Relaxed structures: ScZr5

Hydrostatic pressure was applied to ScZr5. The atoms and the lattice relaxed at each pressure.

ScZr5 (Cm), relaxed in PBEsol:
{"group": "Cm", "cell": {"a": 11.571, "b": 3.191, "c": 7.527, "beta": 103.75}, "sites": [["Sc", "2a", 0.0002, 0, 0.9999], ["Zr", "2a", 0.0561, 0, 0.6138], ["Zr", "2a", 0.1696, 0.5, 0.3365], ["Zr", "2a", 0.2242, 0.5, 0.9501], ["Zr", "2a", 0.3324, 0, 0.6693], ["Zr", "2a", 0.3923, 0, 0.2816]]}

ScZr5 (Cm), relaxed in HSE06:
{"group": "Cm", "cell": {"a": 11.689, "b": 3.251, "c": 7.646, "beta": 102.96}, "sites": [["Sc", "2a", 0.4993, 0.5, 0.9996], ["Zr", "2a", 0.0571, 0, 0.6135], ["Zr", "2a", 0.1694, 0.5, 0.3351], ["Zr", "2a", 0.2239, 0.5, 0.9503], ["Zr", "2a", 0.3329, 0, 0.6703], ["Zr", "2a", 0.392, 0, 0.2825]]}

ScZr5 (Cm), at 0.5 GPa, relaxed in r2SCAN:
{"group": "Cm", "cell": {"a": 11.686, "b": 3.242, "c": 7.625, "beta": 103.32}, "sites": [["Sc", "2a", 0.4998, 0.5, 0.9998], ["Zr", "2a", 0.0564, 0, 0.6134], ["Zr", "2a", 0.1697, 0.5, 0.3361], ["Zr", "2a", 0.2239, 0.5, 0.95], ["Zr", "2a", 0.3327, 0, 0.6701], ["Zr", "2a", 0.3922, 0, 0.2819]]}

ScZr5 (Cm), at 0.5 GPa, relaxed in PBEsol:
{"group": "Cm", "cell": {"a": 11.552, "b": 3.185, "c": 7.514, "beta": 103.77}, "sites": [["Sc", "2a", 0.0001, 0, 0.9999], ["Zr", "2a", 0.0561, 0, 0.6139], ["Zr", "2a", 0.1696, 0.5, 0.3365], ["Zr", "2a", 0.2242, 0.5, 0.9502], ["Zr", "2a", 0.3324, 0, 0.6693], ["Zr", "2a", 0.3923, 0, 0.2815]]}

ScZr5 (Cm), at 0.5 GPa, relaxed in HSE06:
{"group": "Cm", "cell": {"a": 11.667, "b": 3.245, "c": 7.632, "beta": 102.95}, "sites": [["Sc", "2a", 0.4994, 0.5, 0.9996], ["Zr", "2a", 0.057, 0, 0.6135], ["Zr", "2a", 0.1694, 0.5, 0.3352], ["Zr", "2a", 0.2239, 0.5, 0.9503], ["Zr", "2a", 0.333, 0, 0.6705], ["Zr", "2a", 0.392, 0, 0.2823]]}

ScZr5 (Cm), at 1 GPa, relaxed in r2SCAN:
{"group": "Cm", "cell": {"a": 11.664, "b": 3.236, "c": 7.61, "beta": 103.33}, "sites": [["Sc", "2a", 0.4998, 0.5, 0.9998], ["Zr", "2a", 0.0564, 0, 0.6135], ["Zr", "2a", 0.1697, 0.5, 0.3361], ["Zr", "2a", 0.2239, 0.5, 0.9501], ["Zr", "2a", 0.3327, 0, 0.6701], ["Zr", "2a", 0.3922, 0, 0.2818]]}

ScZr5 (Cm), at 1 GPa, relaxed in HSE06:
{"group": "Cm", "cell": {"a": 11.646, "b": 3.239, "c": 7.619, "beta": 102.95}, "sites": [["Sc", "2a", 0.4993, 0.5, 0.9996], ["Zr", "2a", 0.0571, 0, 0.6136], ["Zr", "2a", 0.1693, 0.5, 0.3351], ["Zr", "2a", 0.2239, 0.5, 0.9503], ["Zr", "2a", 0.333, 0, 0.6705], ["Zr", "2a", 0.3921, 0, 0.2822]]}

ScZr5 (Cm), at 2 GPa, relaxed in r2SCAN:
{"group": "Cm", "cell": {"a": 11.622, "b": 3.224, "c": 7.583, "beta": 103.33}, "sites": [["Sc", "2a", 0.4998, 0.5, 0.9997], ["Zr", "2a", 0.0564, 0, 0.6136], ["Zr", "2a", 0.1697, 0.5, 0.336], ["Zr", "2a", 0.2238, 0.5, 0.9501], ["Zr", "2a", 0.3328, 0, 0.6701], ["Zr", "2a", 0.3923, 0, 0.2817]]}

ScZr5 (Cm), at 2 GPa, relaxed in PBEsol:
{"group": "Cm", "cell": {"a": 11.497, "b": 3.167, "c": 7.476, "beta": 103.83}, "sites": [["Sc", "2a", 0.0001, 0, 0.9998], ["Zr", "2a", 0.0561, 0, 0.6141], ["Zr", "2a", 0.1695, 0.5, 0.3364], ["Zr", "2a", 0.2241, 0.5, 0.9503], ["Zr", "2a", 0.3324, 0, 0.6693], ["Zr", "2a", 0.3925, 0, 0.2814]]}

ScZr5 (Cm), at 2 GPa, relaxed in HSE06:
{"group": "Cm", "cell": {"a": 11.606, "b": 3.228, "c": 7.593, "beta": 102.94}, "sites": [["Sc", "2a", 0.4993, 0.5, 0.9995], ["Zr", "2a", 0.0571, 0, 0.6137], ["Zr", "2a", 0.1693, 0.5, 0.3351], ["Zr", "2a", 0.2238, 0.5, 0.9504], ["Zr", "2a", 0.3331, 0, 0.6705], ["Zr", "2a", 0.3921, 0, 0.2821]]}
